Relaxed structures: Sc2Ni2Si

Films of Sc2Ni2Si with (100) faces were cut to different thicknesses. Each has the bulk's composition, and bare surfaces. Indices refer to the conventional cell of the ordered crystal (Immm). The in-plane lattice was held at the bulk's, and all atoms relaxed.

Sc2Ni2Si (Immm), relaxed in PBEsol:
{"group": "Immm", "cell": {"a": 3.896, "b": 4.952, "c": 7.764}, "sites": [["Ni", "4g", 0, 0.2592, 0], ["Sc", "4i", 0, 0, 0.3017], ["Si", "2b", 0, 0.5, 0.5]]}

Sc2Ni2Si (Immm), relaxed in r2SCAN+rVV10:
{"group": "Immm", "cell": {"a": 3.91, "b": 4.96, "c": 7.802}, "sites": [["Ni", "4g", 0, 0.2587, 0], ["Sc", "4i", 0, 0, 0.302], ["Si", "2b", 0, 0.5, 0.5]]}

The (100) surface of Sc2Ni2Si (Immm), 3.9 Å film, relaxed in r2SCAN:
10
Lattice="4.9714 0 0 0 7.8363 0 0 0 14.948" pbc="T T F"
Si 0 0 6.369
Sc 2.486 1.682 6.48
Sc 2.486 6.155 6.48
Ni 1.131 3.918 6.774
Ni 3.84 3.918 6.774
Ni 1.355 0 8.174
Ni 3.617 0 8.174
Sc 0 2.237 8.468
Sc 0 5.6 8.468
Si 2.486 3.918 8.579

The (100) surface of Sc2Ni2Si (Immm), 3.9 Å film, relaxed in PBEsol:
10
Lattice="4.9516 0 0 0 7.7637 0 0 0 14.948" pbc="T T F"
Si 0 0 6.385
Sc 2.476 1.647 6.507
Sc 2.476 6.116 6.507
Ni 1.132 3.882 6.746
Ni 3.82 3.882 6.746
Ni 1.344 0 8.202
Ni 3.608 0 8.202
Sc 0 2.235 8.441
Sc 0 5.529 8.441
Si 2.476 3.882 8.563

The (100) surface of Sc2Ni2Si (Immm), 3.9 Å film, relaxed in r2SCAN+rVV10:
10
Lattice="4.9601 0 0 0 7.8016 0 0 0 14.948" pbc="T T F"
Si 0 0 6.363
Sc 2.48 1.678 6.472
Sc 2.48 6.124 6.472
Ni 1.128 3.901 6.777
Ni 3.832 3.901 6.777
Ni 1.352 0 8.171
Ni 3.608 0 8.171
Sc 0 2.223 8.475
Sc 0 5.578 8.475
Si 2.48 3.901 8.584

The (100) surface of Sc2Ni2Si (Immm), 5.8 Å film, relaxed in r2SCAN:
15
Lattice="4.9714 0 0 0 7.8363 0 0 0 16.8959" pbc="T T F"
Si 0 0 6.472
Sc 2.486 1.602 6.542
Sc 2.486 6.235 6.542
Ni 1.15 3.918 6.63
Ni 3.821 3.918 6.63
Ni 1.309 0 8.448
Ni 3.662 0 8.448
Sc 0 2.316 8.448
Si 2.486 3.918 8.448
Sc 0 5.52 8.448
Ni 1.15 3.918 10.265
Ni 3.821 3.918 10.265
Si 0 0 10.424
Sc 2.486 1.602 10.354
Sc 2.486 6.235 10.354

The (100) surface of Sc2Ni2Si (Immm), 5.8 Å film, relaxed in PBEsol:
15
Lattice="4.9516 0 0 0 7.7637 0 0 0 16.8959" pbc="T T F"
Si 0 0 6.48
Sc 2.476 1.588 6.561
Ni 1.146 3.882 6.629
Ni 3.806 3.882 6.629
Sc 2.476 6.175 6.561
Ni 1.304 0 8.448
Ni 3.647 0 8.448
Sc 0 2.3 8.448
Si 2.476 3.882 8.448
Sc 0 5.464 8.448
Sc 2.476 1.588 10.335
Ni 1.146 3.882 10.267
Ni 3.806 3.882 10.267
Sc 2.476 6.175 10.335
Si 0 0 10.416

The (100) surface of Sc2Ni2Si (Immm), 5.8 Å film, relaxed in r2SCAN+rVV10:
15
Lattice="4.9601 0 0 0 7.8016 0 0 0 16.8959" pbc="T T F"
Si 0 0 6.47
Sc 2.48 1.596 6.537
Sc 2.48 6.206 6.537
Ni 1.147 3.901 6.631
Ni 3.813 3.901 6.631
Ni 1.307 0 8.448
Ni 3.653 0 8.448
Sc 0 2.303 8.448
Si 2.48 3.901 8.448
Sc 0 5.498 8.448
Ni 1.147 3.901 10.265
Ni 3.813 3.901 10.265
Si 0 0 10.426
Sc 2.48 1.596 10.359
Sc 2.48 6.206 10.359

The (100) surface of Sc2Ni2Si (Immm), 7.8 Å film, relaxed in r2SCAN:
20
Lattice="4.9714 0 0 0 7.8363 0 0 0 18.8439" pbc="T T F"
Si 0 0 6.462
Sc 2.486 1.632 6.582
Ni 1.155 3.918 6.634
Ni 3.817 3.918 6.634
Sc 2.486 6.204 6.582
Ni 1.293 0 8.394
Ni 3.678 0 8.394
Sc 0 2.355 8.474
Si 2.486 3.918 8.498
Sc 0 5.481 8.474
Si 0 0 10.346
Sc 2.486 1.563 10.37
Ni 1.192 3.918 10.449
Ni 3.779 3.918 10.449
Sc 2.486 6.273 10.37
Ni 1.331 0 12.21
Ni 3.64 0 12.21
Sc 0 2.286 12.262
Sc 0 5.55 12.262
Si 2.486 3.918 12.382

The (100) surface of Sc2Ni2Si (Immm), 7.8 Å film, relaxed in PBEsol:
20
Lattice="4.9516 0 0 0 7.7637 0 0 0 18.8439" pbc="T T F"
Si 0 0 6.465
Sc 2.476 1.613 6.603
Ni 1.149 3.882 6.639
Ni 3.802 3.882 6.639
Sc 2.476 6.151 6.603
Ni 1.29 0 8.398
Ni 3.661 0 8.398
Sc 0 2.33 8.472
Si 2.476 3.882 8.5
Sc 0 5.434 8.472
Si 0 0 10.344
Sc 2.476 1.552 10.372
Ni 1.185 3.882 10.445
Ni 3.766 3.882 10.445
Sc 2.476 6.212 10.372
Ni 1.326 0 12.205
Ni 3.625 0 12.205
Sc 0 2.269 12.241
Sc 0 5.495 12.241
Si 2.476 3.882 12.378

The (100) surface of Sc2Ni2Si (Immm), 7.8 Å film, relaxed in r2SCAN+rVV10:
20
Lattice="4.9601 0 0 0 7.8016 0 0 0 18.8439" pbc="T T F"
Si 0 0 6.461
Sc 2.48 1.628 6.575
Ni 1.151 3.901 6.633
Ni 3.81 3.901 6.633
Sc 2.48 6.174 6.575
Ni 1.292 0 8.395
Ni 3.668 0 8.395
Sc 0 2.343 8.475
Si 2.48 3.901 8.498
Sc 0 5.458 8.475
Si 0 0 10.346
Sc 2.48 1.558 10.369
Ni 1.188 3.901 10.449
Ni 3.772 3.901 10.449
Sc 2.48 6.244 10.369
Ni 1.329 0 12.21
Ni 3.631 0 12.21
Sc 0 2.273 12.269
Sc 0 5.528 12.269
Si 2.48 3.901 12.383
